Relaxed structures: SnS

The amount of Ga in SnS was varied, by putting it in place of one Sn atom in cells of 32, 16 and 8 atoms. In each cell the atoms and the lattice relaxed.

Ga substituting for Sn in SnS (Pnma), 12.5% Ga, spin-polarized, relaxed in rev-vdW-DF2 (VASP):
16
Lattice="0.0193 3.9526 4.326 0.0193 -3.9526 4.326 11.2269 0 0.0486" pbc="T T T"
Ga 7.182 0.988 1.511
S 9.536 0.988 2.087
S 1.677 -0.974 2.297
Sn 4.332 -0.944 2.676
Sn 9.87 -0.99 3.869
Sn 9.87 2.966 3.869
S 7.213 -1.041 4.3
S 7.213 3.018 4.3
S 3.981 -2.964 4.432
S 3.967 0.988 4.486
Sn 1.379 -2.964 4.826
Sn 1.355 0.988 4.865
Sn 6.937 0.988 6.046
S 9.564 0.988 6.413
S 1.696 -1.002 6.623
Sn 4.352 -1.033 7.002

Ga substituting for Sn in SnS (Pnma), 25% Ga, relaxed in rev-vdW-DF2 (VASP):
8
Lattice="0 3.7739 0 0.0924 0 4.6558 10.7269 0 0.2033" pbc="T T T"
S 3.842 0.943 0.128
S 6.817 2.83 0.192
Sn 1.283 0.943 0.703
Ga 6.575 0.943 1.69
S 8.926 0.943 2.404
S 1.777 2.83 2.465
Sn 4.482 2.83 3.05
Sn 9.483 2.83 4.149
